Relaxed structures: Zn4S2SeTe

One point defect at a time was put into Zn4S2SeTe: S vacancy (site 2 of 2); Se vacancy. The perfect cell has 32 atoms. Its lattice was held, and the atoms relaxed.

A neutral S vacancy (site 2 of 2) in Zn4S2SeTe (R3m), 32-atom cell, relaxed in PBE (VASP):
31
Lattice="-4.0356 -6.9899 0 -4.0356 6.9899 0 0 -4.6599 -13.1896" pbc="T T T"
Zn -5.671 -1.475 -13.139
Zn -2.4 -1.475 -13.139
Zn -4.035 -11.579 -13.042
Zn -4.035 -5.195 -12.579
S -6.057 -3.562 -12.263
S -2.013 -3.562 -12.263
S -4.035 -0.018 -12.296
Zn -4.035 -6.584 -10.432
Zn -6.14 -3.392 -9.893
Zn -1.93 -3.392 -9.893
Zn -4.035 0.05 -9.876
S -4.035 -9.094 -9.319
S -6.088 -5.726 -9.259
S -1.983 -5.726 -9.259
S -4.035 -2.282 -9.244
Zn -4.035 -9.204 -6.97
Zn -6.069 -5.785 -6.925
Zn -2.001 -5.785 -6.925
Zn -4.035 -2.292 -6.908
Te -4.035 -4.636 -5.811
Te -6.043 -1.12 -5.785
Te -2.028 -1.12 -5.785
Te -4.035 2.411 -5.815
Zn -4.035 -4.731 -3.166
Zn -4.035 2.201 -3.155
Zn -5.996 -1.151 -3.128
Zn -2.074 -1.151 -3.128
Se -4.035 -7.039 -2.31
Se -6.051 -3.532 -2.325
Se -2.02 -3.532 -2.325
Se -4.035 -0.079 -2.088

A neutral Se vacancy in Zn4S2SeTe (R3m), 32-atom cell, relaxed in PBE (VASP):
31
Lattice="-4.0356 -6.9899 0 -4.0356 6.9899 0 0 -4.6599 -13.1896" pbc="T T T"
Zn -4.184 -4.65 -12.976
Zn -6.13 -1.279 -12.976
Zn -2.085 -1.191 -12.932
S -6.252 -3.596 -12.356
S -4.101 -7.015 -12.31
S -2.132 -3.517 -12.324
S -4.123 -0.068 -12.324
Zn -4.092 -7.01 -9.95
Zn -6.151 -3.539 -9.964
Zn -2.079 -3.508 -9.967
Zn -4.088 -0.028 -9.967
S -2.066 -5.84 -9.253
S -4.107 -9.33 -9.229
S -6.109 -5.863 -9.229
S -4.096 -2.352 -9.236
Zn -1.985 -5.793 -6.916
Zn -3.947 -2.266 -6.878
Zn -0.145 -2.28 -6.885
Zn -2.058 1.034 -6.885
Te -4.06 -4.665 -5.858
Te -6.081 -1.164 -5.858
Te -4.015 2.355 -5.817
Te -2.008 -1.147 -5.519
Zn -3.974 -4.2 -3.309
Zn -5.636 -1.322 -3.309
Zn -4.097 2.307 -3.183
Zn -1.379 -0.784 -2.373
Se -6.081 -3.498 -2.284
Se -1.961 -3.405 -2.261
Se -3.941 0.023 -2.261
Zn -0.235 -0.123 -0.178
